Relaxed structures: SrCoNi2

Films of SrCoNi2 with (11-20) faces were cut to different thicknesses. Each has the bulk's composition, and bare surfaces. Indices refer to the conventional cell of the ordered crystal (R-3m). The in-plane lattice was held at the bulk's, and all atoms relaxed.

SrCoNi2 (R-3m), spin-polarized, relaxed in r2SCAN (VASP):
{"group": "R-3m", "cell": {"a": 4.045, "c": 15.751}, "sites": [["Co", "3b", 0, 0, 0.5], ["Ni", "6c", 0, 0, 0.186], ["Sr", "3a", 0, 0, 0]]}

SrCoNi2 (R-3m), spin-polarized, relaxed in LDA (SIESTA):
{"group": "R-3m", "cell": {"a": 3.948, "c": 15.15}, "sites": [["Co", "3b", 0, 0, 0.5], ["Ni", "6c", 0, 0, 0.1863], ["Sr", "3a", 0, 0, 0]]}

The (11-20) surface of SrCoNi2 (R-3m), 4.0 Å film, spin-polarized, relaxed in PBEsol (VASP):
8
Lattice="6.9093 -0.0003 0 -2.2612 5.1545 0 0 0 15.0036" pbc="T T F"
Ni 4.463 0.642 6.516
Sr 2.324 2.577 6.518
Ni 0.185 4.513 6.516
Co -1.131 2.577 6.601
Co 3.455 0 8.403
Sr 0 0 8.486
Ni 4.771 1.935 8.488
Ni -0.122 3.219 8.488

The (11-20) surface of SrCoNi2 (R-3m), 4.0 Å film, spin-polarized, relaxed in r2SCAN (VASP):
8
Lattice="7.0271 -0.0475 0 -2.335 5.2505 0 0 0 15.0036" pbc="T T F"
Sr 2.346 2.601 6.423
Co -1.167 2.625 6.506
Ni 4.511 0.605 6.552
Ni 0.181 4.598 6.552
Co 3.514 -0.024 8.497
Ni 4.862 1.949 8.452
Ni -0.17 3.254 8.452
Sr 0 0 8.58

The (11-20) surface of SrCoNi2 (R-3m), 4.0 Å film, spin-polarized, relaxed in LDA (SIESTA):
8
Lattice="6.8038 0.0034 0 -2.2239 5.0752 0 0 0 15.0036" pbc="T T F"
Ni 4.397 0.637 6.531
Sr 2.29 2.539 6.548
Ni 0.183 4.441 6.531
Co -1.112 2.538 6.616
Co 3.402 0.002 8.388
Sr 0 0 8.456
Ni 4.697 1.905 8.473
Ni -0.117 3.173 8.473

The (11-20) surface of SrCoNi2 (R-3m), 6.0 Å film, spin-polarized, relaxed in PBEsol (VASP):
12
Lattice="6.9093 -0.0003 0 -2.2612 5.1545 0 0 0 17.0071" pbc="T T F"
Sr 2.324 2.577 6.399
Ni 4.441 0.662 6.545
Ni 0.207 4.493 6.545
Co -1.131 2.577 6.584
Sr 0 0 8.504
Co 3.455 0 8.504
Ni 4.729 1.961 8.504
Ni -0.08 3.193 8.504
Co -1.131 2.577 10.423
Ni 4.441 0.662 10.462
Ni 0.207 4.493 10.462
Sr 2.324 2.577 10.608

The (11-20) surface of SrCoNi2 (R-3m), 6.0 Å film, spin-polarized, relaxed in r2SCAN (VASP):
12
Lattice="7.0271 -0.0475 0 -2.335 5.2505 0 0 0 17.0071" pbc="T T F"
Sr 2.346 2.601 6.347
Ni 4.485 0.653 6.537
Co -1.167 2.625 6.548
Ni 0.207 4.549 6.537
Sr 0 0 8.504
Co 3.514 -0.024 8.504
Ni 4.797 1.949 8.504
Ni -0.104 3.254 8.504
Ni 4.485 0.653 10.47
Co -1.167 2.625 10.459
Ni 0.207 4.549 10.47
Sr 2.346 2.601 10.66

The (11-20) surface of SrCoNi2 (R-3m), 6.0 Å film, spin-polarized, relaxed in LDA (SIESTA):
12
Lattice="6.8038 0.0034 0 -2.2239 5.0752 0 0 0 17.0071" pbc="T T F"
Sr 2.29 2.539 6.452
Ni 4.379 0.656 6.584
Co -1.112 2.538 6.618
Ni 0.201 4.422 6.584
Sr 0 0 8.504
Co 3.402 0.002 8.504
Ni 4.641 1.947 8.504
Ni -0.061 3.131 8.504
Ni 4.379 0.656 10.423
Co -1.112 2.538 10.39
Ni 0.201 4.422 10.423
Sr 2.29 2.539 10.555

The (11-20) surface of SrCoNi2 (R-3m), 8.0 Å film, spin-polarized, relaxed in PBEsol (VASP):
16
Lattice="6.9093 -0.0003 0 -2.2612 5.1545 0 0 0 19.0107" pbc="T T F"
Sr 2.324 2.577 6.405
Ni 4.438 0.658 6.553
Co -1.131 2.577 6.585
Ni 0.21 4.496 6.553
Sr 0 0 8.41
Co 3.455 0 8.526
Ni 4.746 1.944 8.512
Ni -0.097 3.21 8.512
Ni 4.488 0.633 10.499
Co -1.131 2.577 10.484
Ni 0.16 4.521 10.499
Sr 2.324 2.577 10.6
Co 3.455 0 12.426
Ni 4.796 1.919 12.458
Ni -0.147 3.235 12.458
Sr 0 0 12.605

The (11-20) surface of SrCoNi2 (R-3m), 8.0 Å film, spin-polarized, relaxed in r2SCAN (VASP):
16
Lattice="7.0271 -0.0475 0 -2.335 5.2505 0 0 0 19.0107" pbc="T T F"
Sr 2.346 2.601 6.307
Ni 4.482 0.638 6.543
Co -1.167 2.625 6.534
Ni 0.21 4.565 6.543
Sr 0 0 8.409
Co 3.514 -0.024 8.536
Ni 4.818 1.927 8.498
Ni -0.126 3.276 8.498
Ni 4.555 0.627 10.513
Co -1.167 2.625 10.474
Ni 0.137 4.576 10.513
Sr 2.346 2.601 10.602
Co 3.514 -0.024 12.477
Ni 4.891 1.916 12.468
Ni -0.199 3.287 12.468
Sr 0 0 12.704

The (11-20) surface of SrCoNi2 (R-3m), 8.0 Å film, spin-polarized, relaxed in LDA (SIESTA):
16
Lattice="6.8038 0.0034 0 -2.2239 5.0752 0 0 0 19.0107" pbc="T T F"
Sr 2.29 2.539 6.489
Ni 4.372 0.657 6.604
Co -1.112 2.538 6.641
Ni 0.208 4.422 6.604
Sr 0 0 8.421
Co 3.402 0.002 8.537
Ni 4.663 1.927 8.534
Ni -0.083 3.152 8.534
Ni 4.431 0.616 10.476
Co -1.112 2.538 10.474
Ni 0.149 4.463 10.476
Sr 2.29 2.539 10.589
Co 3.402 0.002 12.37
Ni 4.722 1.886 12.407
Ni -0.142 3.193 12.407
Sr 0 0 12.522
